Relaxed structures: Sr5MgZn2

In Sr5MgZn2, one Sr atom in 20 (9-fold site) was replaced by Zr, Ba or La. All runs used one cell of 32 atoms, in which the atoms and the lattice relaxed.

Sr5MgZn2 (Fmmm), relaxed in PBEsol:
{"group": "Fmmm", "cell": {"a": 12.163, "b": 12.194, "c": 15.797}, "sites": [["Mg", "8f", 0.25, 0.25, 0.25], ["Sr", "8e", 0.25, 0.25, 0], ["Sr", "16m", 0, 0.1672, 0.1394], ["Sr", "16n", 0.1674, 0, 0.361], ["Zn", "8g", 0.1134, 0, 0], ["Zn", "8h", 0, 0.1134, 0.5]]}

Sr5MgZn2 (Fmmm), relaxed in r2SCAN:
{"group": "Fmmm", "cell": {"a": 12.183, "b": 12.239, "c": 16.637}, "sites": [["Mg", "8f", 0.25, 0.25, 0.25], ["Sr", "8e", 0.25, 0.25, 0], ["Sr", "16m", 0, 0.169, 0.1406], ["Sr", "16n", 0.1694, 0, 0.3598], ["Zn", "8g", 0.1085, 0, 0], ["Zn", "8h", 0, 0.1085, 0.5]]}

Sr5MgZn2 (Fmmm), relaxed in HSE06:
{"group": "Fmmm", "cell": {"a": 12.204, "b": 12.247, "c": 17.098}, "sites": [["Mg", "8f", 0.25, 0.25, 0.25], ["Sr", "8e", 0.25, 0.25, 0], ["Sr", "16m", 0, 0.1696, 0.1424], ["Sr", "16n", 0.1702, 0, 0.358], ["Zn", "8g", 0.1101, 0, 0], ["Zn", "8h", 0, 0.11, 0.5]]}

Sr5MgZn2 (Fmmm), relaxed in HISS (doubtful: it relaxed to a cell whose proportions differ from the given one's by over 8%):
{"group": "Fmmm", "cell": {"a": 12.218, "b": 12.248, "c": 17.207}, "sites": [["Mg", "8f", 0.25, 0.25, 0.25], ["Sr", "8e", 0.25, 0.25, 0], ["Sr", "16m", 0, 0.1701, 0.1422], ["Sr", "16n", 0.1705, 0, 0.3582], ["Zn", "8g", 0.1087, 0, 0], ["Zn", "8h", 0, 0.1086, 0.5]]}

Zr substituting for Sr (9-fold site) in Sr5MgZn2 (Fmmm), 1 in 20, relaxed in PBEsol:
32
Lattice="-4.3525 4.2301 7.7403 4.2301 -4.3525 7.7403 8.5408 8.5408 -0.1326" pbc="T T T"
Sr 4.282 4.261 -0.016
Sr 2.81 1.363 2.139
Sr 5.639 7.111 2.051
Mg 3.937 4.321 3.519
Mg 8.507 8.473 3.797
Sr 2.705 6.996 5.318
Sr 5.61 9.901 5.426
Sr 7.004 5.571 5.468
Sr 5.691 1.4 5.564
Sr 1.408 2.794 5.565
Sr 2.901 -1.391 5.762
Zn 9.454 5.162 7.604
Zn 5.129 7.518 7.621
Sr 8.454 8.466 7.614
Zn 3.227 9.421 7.621
Sr 4.175 12.746 7.614
Zn -1.068 3.223 7.679
Sr 4.2 4.221 7.725
Zn 0.871 5.162 7.738
Zn 7.425 3.133 7.771
Zn 5.39 -0.856 7.956
Zn 3.436 1.098 7.956
Zr 5.796 1.505 9.39
Sr 7.05 5.578 9.791
Sr 1.302 2.748 9.879
Sr 2.739 7.031 9.851
Sr 5.607 9.899 9.851
Sr 2.952 -1.339 9.999
Mg 4.259 3.876 11.259
Mg 8.412 8.445 11.537
Sr 5.51 6.943 13.208
Sr 2.733 1.347 13.306

Zr substituting for Sr (9-fold site) in Sr5MgZn2 (Fmmm), 1 in 20, relaxed in r2SCAN:
32
Lattice="-4.4112 4.2913 7.963 4.2913 -4.4112 7.963 8.635 8.635 -0.1323" pbc="T T T"
Sr 4.341 4.304 -0.004
Sr 5.704 7.195 2.103
Sr 2.83 1.393 2.201
Mg 3.975 4.391 3.608
Mg 8.599 8.565 3.908
Sr 2.726 7.077 5.483
Sr 7.072 5.645 5.619
Sr 5.676 10.028 5.582
Sr 5.766 1.415 5.743
Sr 1.429 2.818 5.725
Sr 2.927 -1.425 5.938
Zn 9.528 5.176 7.799
Zn 5.159 7.631 7.844
Sr 8.537 8.566 7.831
Zn 3.28 9.511 7.844
Sr 4.215 12.888 7.831
Zn -1.056 3.295 7.901
Zn 7.512 3.161 7.996
Sr 4.244 4.281 7.959
Zn 0.847 5.198 7.966
Zn 5.457 -0.835 8.207
Zn 3.517 1.105 8.207
Zr 5.88 1.529 9.665
Sr 7.135 5.644 10.066
Sr 5.671 10.022 10.147
Sr 1.333 2.77 10.164
Sr 2.754 7.105 10.152
Sr 2.985 -1.366 10.275
Mg 4.331 3.915 11.571
Mg 8.505 8.539 11.871
Sr 5.585 7.012 13.582
Sr 2.758 1.369 13.688

Zr substituting for Sr (9-fold site) in Sr5MgZn2 (Fmmm), 1 in 20, relaxed in HSE06:
32
Lattice="-4.441 4.3298 8.0624 4.3298 -4.441 8.0624 8.6962 8.6962 -0.1234" pbc="T T T"
Sr 4.362 4.349 0.018
Sr 2.856 1.396 2.247
Sr 5.736 7.249 2.157
Mg 3.97 4.431 3.624
Mg 8.654 8.627 3.962
Sr 2.735 7.121 5.522
Sr 5.715 10.101 5.635
Sr 7.12 5.685 5.668
Sr 5.816 1.431 5.826
Sr 1.448 2.838 5.785
Sr 2.961 -1.425 5.972
Zn 9.61 5.225 7.883
Zn 5.218 7.672 7.949
Sr 8.62 8.623 7.933
Zn 3.287 9.604 7.949
Zn -1.088 3.298 7.997
Zn 7.553 3.168 8.124
Sr 4.294 4.306 8.08
Zn 0.884 5.269 8.069
Zn 5.517 -0.824 8.34
Zn 3.561 1.131 8.34
Zr 5.936 1.55 9.844
Sr 7.193 5.68 10.219
Sr 1.341 2.8 10.309
Sr 2.775 7.16 10.315
Sr 5.718 10.103 10.292
Sr 3.034 -1.352 10.43
Mg 4.375 3.915 11.687
Mg 8.571 8.599 12.024
Sr 5.629 7.064 13.731
Sr 2.783 1.393 13.848
Sr 8.568 8.564 15.995

Ba substituting for Sr (9-fold site) in Sr5MgZn2 (Fmmm), 1 in 20, relaxed in PBEsol:
32
Lattice="-4.3401 4.3395 7.8925 4.3395 -4.3401 7.8925 8.6059 8.6059 -0.0006" pbc="T T T"
Sr 2.883 1.421 2.204
Sr 5.745 7.174 2.199
Mg 0.007 0.008 3.945
Mg 4.335 4.294 3.966
Sr 2.864 -1.476 5.714
Sr 5.748 1.408 5.705
Sr 1.428 2.865 5.697
Sr 7.179 5.749 5.697
Sr 2.863 7.203 5.697
Sr 5.735 10.075 5.698
Zn 5.303 -1.052 7.865
Zn 3.288 0.963 7.865
Zn 7.669 3.329 7.873
Zn -0.984 3.356 7.9
Sr 4.291 4.323 7.877
Zn 0.956 5.296 7.877
Zn 9.595 5.255 7.898
Zn 5.265 7.655 7.895
Sr -0.017 8.631 7.877
Sr 8.592 8.616 7.901
Zn 3.315 9.605 7.895
Sr 4.276 12.932 7.901
Sr 2.854 -1.485 10.065
Ba 5.744 1.404 10.09
Sr 1.421 2.883 10.096
Sr 7.173 5.745 10.092
Sr 2.841 7.18 10.085
Sr 5.722 10.061 10.099
Mg 0.008 0.007 11.838
Mg 4.294 4.335 11.858
Sr 2.865 1.428 13.59
Sr 5.749 7.179 13.59

Ba substituting for Sr (9-fold site) in Sr5MgZn2 (Fmmm), 1 in 20, relaxed in r2SCAN:
32
Lattice="-4.399 4.3835 8.2045 4.3835 -4.399 8.2045 8.6576 8.6576 -0.017" pbc="T T T"
Sr 2.896 1.433 2.299
Sr 5.786 7.204 2.283
Mg 0.006 0.009 4.102
Mg 4.362 4.312 4.121
Sr 2.873 -1.519 5.94
Sr 5.806 1.415 5.918
Sr 1.437 2.864 5.915
Sr 7.211 5.788 5.899
Sr 2.853 7.245 5.896
Sr 5.764 10.156 5.891
Zn 5.313 -1.065 8.161
Zn 3.326 0.922 8.161
Zn -0.98 3.412 8.213
Zn 7.754 3.363 8.162
Sr 4.302 4.358 8.169
Zn 9.63 5.238 8.204
Zn 0.909 5.301 8.182
Zn 5.245 7.742 8.198
Sr -0.033 8.693 8.169
Sr 8.624 8.667 8.206
Zn 3.351 9.636 8.198
Sr 4.276 13.016 8.206
Sr 2.854 -1.537 10.461
Ba 5.788 1.396 10.482
Sr 1.425 2.888 10.503
Sr 7.197 5.778 10.488
Sr 2.826 7.217 10.491
Sr 5.748 10.14 10.502
Mg 0.001 -0.002 12.306
Mg 4.304 4.354 12.325
Sr 2.856 1.429 14.119
Sr 5.78 7.203 14.103

Ba substituting for Sr (9-fold site) in Sr5MgZn2 (Fmmm), 1 in 20, relaxed in HSE06:
32
Lattice="-4.4138 4.402 8.3909 4.402 -4.4138 8.3909 8.6921 8.6921 -0.013" pbc="T T T"
Sr 2.908 1.447 2.383
Sr 5.807 7.232 2.366
Mg 0.007 0.012 4.19
Mg 4.379 4.335 4.219
Sr 2.877 -1.531 6.05
Sr 5.828 1.42 6.019
Sr 1.441 2.878 6.015
Sr 7.245 5.817 6.003
Sr 2.861 7.269 6.012
Sr 5.789 10.197 5.996
Zn 7.765 3.357 8.341
Zn 5.354 -1.078 8.353
Zn 3.33 0.946 8.353
Zn -0.999 3.409 8.408
Sr 4.328 4.371 8.351
Zn 0.932 5.34 8.372
Zn 9.689 5.282 8.396
Zn 5.284 7.758 8.39
Sr -0.037 8.736 8.351
Sr 8.66 8.706 8.4
Zn 3.35 9.692 8.39
Sr 4.298 13.068 8.4
Sr 2.861 -1.547 10.728
Ba 5.819 1.411 10.755
Sr 1.441 2.902 10.774
Sr 7.226 5.801 10.757
Sr 2.832 7.239 10.759
Sr 5.774 10.182 10.779
Mg 0.006 0.001 12.581
Mg 4.329 4.373 12.61
Sr 2.872 1.435 14.406
Sr 5.811 7.239 14.394

La substituting for Sr (9-fold site) in Sr5MgZn2 (Fmmm), 1 in 20, relaxed in PBEsol:
32
Lattice="-4.3594 4.3167 7.7766 4.3167 -4.3594 7.7766 8.5789 8.5789 -0.0466" pbc="T T T"
Sr 4.299 4.27 0.002
Sr 5.702 7.151 2.137
Sr 2.859 1.41 2.168
Mg 4.202 4.302 3.772
Mg 8.578 8.552 3.868
Sr 2.784 7.122 5.496
Sr 5.741 1.403 5.625
Sr 1.409 2.877 5.563
Sr 7.121 5.662 5.59
Sr 5.673 10.011 5.56
Sr 2.897 -1.441 5.691
Zn 9.549 5.211 7.745
Zn 5.209 7.602 7.73
Zn 3.264 9.547 7.73
Zn 5.374 -1.011 7.833
Sr -0.029 -0.007 7.775
Zn 3.327 1.036 7.833
Zn 7.573 3.235 7.831
Zn -1.018 3.32 7.758
Sr -4.345 4.309 7.775
Sr 4.249 4.278 7.779
Zn 0.914 5.252 7.78
La 5.741 1.403 9.716
Sr 1.389 2.837 9.945
Sr 7.13 5.68 9.914
Sr 2.8 7.138 9.927
Sr 5.67 10.008 9.931
Sr 2.895 -1.443 9.955
Mg 4.281 4.181 11.549
Mg 8.53 8.556 11.645
Sr 2.855 1.388 13.339
Sr 5.641 7.1 13.366

La substituting for Sr (9-fold site) in Sr5MgZn2 (Fmmm), 1 in 20, relaxed in r2SCAN:
32
Lattice="-4.4301 4.3673 8.0136 4.3673 -4.4301 8.0136 8.6697 8.6697 -0.0697" pbc="T T T"
Sr 2.879 1.431 2.234
Sr 5.764 7.223 2.183
Mg 4.241 4.349 3.87
Mg 8.667 8.639 3.968
Sr 2.79 7.189 5.634
Sr 1.423 2.89 5.731
Sr 7.182 5.726 5.737
Sr 5.726 10.124 5.695
Sr 5.809 1.41 5.791
Sr 2.919 -1.48 5.884
Zn 5.217 7.712 7.95
Zn 3.313 9.616 7.95
Sr -0.055 -0.007 8.014
Zn 7.668 3.269 8.041
Zn -1.021 3.378 7.989
Sr -4.406 4.344 8.014
Sr 4.277 4.332 8.006
Zn 9.615 5.217 7.955
Zn 0.877 5.276 8.017
Sr -0.066 8.675 8.006
Zn 5.426 -1.028 8.073
Zn 3.37 1.028 8.073
La 5.802 1.403 9.983
Sr 2.906 -1.493 10.246
Sr 1.399 2.848 10.248
Sr 7.191 5.733 10.197
Sr 2.803 7.202 10.238
Sr 5.718 10.117 10.232
Mg 4.318 4.209 11.884
Mg 8.607 8.635 11.982
Sr 2.858 1.391 13.744
Sr 5.694 7.15 13.751

La substituting for Sr (9-fold site) in Sr5MgZn2 (Fmmm), 1 in 20, relaxed in HSE06:
32
Lattice="-4.4643 4.3998 8.15 4.3998 -4.4643 8.15 8.7065 8.7065 -0.0723" pbc="T T T"
Sr 4.371 4.336 0.002
Sr 5.776 7.26 2.244
Sr 2.898 1.437 2.293
Mg 4.247 4.371 3.923
Mg 8.701 8.675 4.026
Sr 2.787 7.219 5.713
Sr 1.425 2.906 5.801
Sr 7.214 5.743 5.8
Sr 5.743 10.175 5.768
Sr 2.941 -1.491 5.942
Sr 5.845 1.413 5.876
Sr -0.044 -0.014 8.145
Zn -1.054 3.378 8.122
Sr -4.446 4.388 8.145
Zn 9.677 5.245 8.074
Zn 5.255 7.729 8.086
Zn 3.297 9.687 8.086
Zn 5.472 -1.044 8.227
Zn 3.388 1.04 8.227
Zn 7.679 3.247 8.196
Sr 4.303 4.339 8.152
Zn 0.895 5.327 8.155
La 5.832 1.4 10.206
Sr 2.926 -1.506 10.444
Sr 1.405 2.866 10.443
Sr 7.227 5.744 10.394
Sr 2.804 7.236 10.44
Sr 5.741 10.173 10.415
Mg 4.339 4.215 12.073
Mg 8.643 8.669 12.176
Sr 2.874 1.392 13.951
Sr 5.711 7.181 13.95

La substituting for Sr (9-fold site) in Sr5MgZn2 (Fmmm), 1 in 20, relaxed in HISS:
32
Lattice="-4.4488 4.3894 8.2583 4.3894 -4.4488 8.2583 8.6969 8.6969 -0.0673" pbc="T T T"
Sr 4.369 4.33 0.005
Sr 2.886 1.449 2.324
Sr 5.776 7.245 2.279
Mg 4.245 4.369 3.979
Mg 8.691 8.668 4.083
Sr 2.786 7.205 5.798
Sr 5.749 10.168 5.848
Sr 1.431 2.896 5.881
Sr 7.199 5.749 5.879
Sr 2.925 -1.494 6.012
Sr 5.846 1.426 5.955
Zn -1.029 3.39 8.234
Zn 9.641 5.222 8.178
Zn 5.238 7.742 8.197
Zn 3.323 9.657 8.197
Zn 5.442 -1.013 8.34
Sr -0.042 -0.01 8.252
Zn 3.406 1.023 8.34
Zn 7.683 3.264 8.309
Sr 4.301 4.339 8.263
Sr -4.429 4.377 8.252
Zn 0.881 5.3 8.265
La 5.833 1.414 10.36
Sr 7.215 5.746 10.537
Sr 2.912 -1.507 10.582
Sr 1.419 2.857 10.582
Sr 2.805 7.224 10.588
Sr 5.749 10.168 10.556
Mg 4.339 4.215 12.238
Mg 8.638 8.661 12.341
Sr 2.867 1.401 14.139
Sr 5.719 7.169 14.138
